Relaxed structures: LaNbSe4

Biaxial strain was applied to LaNbSe4 in the (001) plane. Positive strain is tensile. The atoms and the rest of the lattice relaxed, so that the only stress is the imposed one.

LaNbSe4 (I41/a), relaxed in PBE (VASP):
{"group": "I4_1/a", "origin": 2, "cell": {"a": 6.746, "c": 15.253}, "sites": [["La", "4b", 0, 0.25, 0.625], ["Nb", "4a", 0, 0.25, 0.125], ["Se", "16f", 0.151, 0.0156, 0.7911]]}

LaNbSe4 (I41/a), -1% biaxial strain in the (001) plane, relaxed in PBE (VASP):
{"group": "I4_1/a", "origin": 2, "cell": {"a": 6.679, "c": 15.443}, "sites": [["La", "4b", 0, 0.25, 0.625], ["Nb", "4a", 0, 0.25, 0.125], ["Se", "16f", 0.1509, 0.0167, 0.7911]]}

LaNbSe4 (I41/a), -2% biaxial strain in the (001) plane, relaxed in PBE (VASP):
{"group": "I4_1/a", "origin": 2, "cell": {"a": 6.612, "c": 15.645}, "sites": [["La", "4b", 0, 0.25, 0.625], ["Nb", "4a", 0, 0.25, 0.125], ["Se", "16f", 0.1506, 0.0176, 0.791]]}

LaNbSe4 (I41/a), -3% biaxial strain in the (001) plane, relaxed in PBE (VASP):
{"group": "I4_1/a", "origin": 2, "cell": {"a": 6.544, "c": 15.86}, "sites": [["La", "4b", 0, 0.25, 0.625], ["Nb", "4a", 0, 0.25, 0.125], ["Se", "16f", 0.1502, 0.0184, 0.791]]}

LaNbSe4 (I41/a), -3% biaxial strain in the (001) plane, other dimensions held, relaxed in PBE (VASP):
{"group": "I4_1/a", "origin": 2, "cell": {"a": 6.544, "c": 15.253}, "sites": [["La", "4b", 0, 0.25, 0.625], ["Nb", "4a", 0, 0.25, 0.125], ["Se", "16f", 0.1553, 0.0155, 0.7885]]}
